Trigonal In4Ge3 from first principles

This crystal was derived from In4Sn3 (R-3m) by replacing Sn by Ge.

Method
Structure relaxed by r2SCAN in the program VASP. Relaxed separately: PBEsol (VASP).

Computing times, on virtual CPUs of a shared Intel Xeon server
Method | k-points | One run
r2SCAN (VASP) | 10×10×10 | 3.9 min on 6 CPUs
PBEsol (VASP) | 10×10×10 | 4.6 min on 2 CPUs
One run is the wall time to compute the 7-atom cell from scratch, at fixed geometry with those k-points, plus any analysis of its bands, orbitals and charges, which differs between methods.

A machine-learned potential finds that this structure, once disturbed, distorts and gains at least 11 meV per atom. The density of states is a broadened average over interpolated bands, and can be 20% or more from the value at the Fermi level itself.

Properties
Property | r2SCAN | PBEsol
Formation energy (eV/atom) | 0.129 | 0.115
Volume per atom (Å³) | 24.48 | 23.80
Density of states at E_F (states/eV per atom) | 0.44 | 0.48

It has no band gap in r2SCAN, and the states at the Fermi level are mainly In p and Ge p. The machine-learned potential PET-OMat-S has no result, as it relaxes the crystal to another structure.

Stability
In r2SCAN it is unstable against its elements.

Structure
The crystal is trigonal (R-3m). Its primitive cell in extended XYZ format, in Å:
7
Lattice="2.0223 3.5026 0 -2.0223 3.5026 0 0 -2.3351 12.0965" pbc="T T T"
In 0 0 10.583
In 0 4.67 1.513
In 0 2.335 3.629
In 0 2.335 8.468
Ge 0 0 0
Ge 0 0 5.489
Ge 0 4.67 6.608